Relaxed structures: BiSbSe3

The amount of Mn in a sheet of BiSbSe3 was varied, by putting it in place of one Bi atom in cells of 35 and 20 atoms. In each cell the atoms and the in-plane lattice relaxed.

Mn substituting for Bi in a sheet of BiSbSe3, 14.3% Mn, spin-polarized, relaxed in PBE (VASP):
35
Lattice="10.2385 -3.5467 0 -2.0477 10.6401 0 0 0 19.9358" pbc="T T F"
Se 6.159 -1.172 6.491
Se 4.151 2.334 6.509
Se 0 2.364 6.485
Se 8.189 2.427 6.509
Se 2.048 5.892 6.491
Se 6.089 5.878 6.509
Se -0.017 9.467 6.491
Sb 8.182 -2.348 8.032
Sb 2.038 1.166 8.032
Sb 6.132 1.185 8.033
Sb 0.019 4.728 8.032
Sb 4.103 4.737 8.033
Sb 8.194 4.718 8.033
Sb 2.048 8.276 8.027
Se 4.11 -0.002 9.869
Se 6.143 3.547 9.871
Se -0.006 7.107 9.869
Se 4.087 7.082 9.869
Se 8.351 -0.106 9.995
Se 0.012 0.191 9.995
Se 1.876 3.461 9.995
Mn 0 2.364 11.57
Bi 6.179 -1.191 11.897
Bi 8.198 2.317 11.878
Bi 4.051 2.382 11.878
Bi 2.022 5.884 11.897
Bi 6.18 5.941 11.878
Bi -0.011 9.493 11.897
Se 8.479 -2.209 13.197
Se 1.769 1.354 13.197
Se -0.009 4.402 13.197
Se 6.125 1.173 13.487
Se 4.097 4.749 13.487
Se 8.208 4.717 13.487
Se 2.048 8.276 13.505

Mn substituting for Bi in a sheet of BiSbSe3, 25% Mn, spin-polarized, relaxed in PBE (VASP):
20
Lattice="8.171 0 0 -4.0855 7.0763 0 0 0 19.9358" pbc="T T F"
Se 0 2.359 6.501
Se 4.086 2.415 6.525
Se -2.091 5.869 6.525
Se 2.091 5.869 6.525
Sb 4.086 4.718 7.961
Sb 2.01 1.199 8.091
Sb 6.161 1.199 8.091
Sb 0 4.679 8.091
Se 4.086 0 9.881
Se 0 0.219 10.012
Se -1.853 3.429 10.012
Se 1.853 3.429 10.012
Mn 0 2.359 11.614
Bi 4.086 2.359 11.888
Bi -2.043 5.897 11.888
Bi 2.043 5.897 11.888
Se 1.795 1.323 13.213
Se 6.376 1.323 13.213
Se 0 4.431 13.213
Se 4.086 4.718 13.494
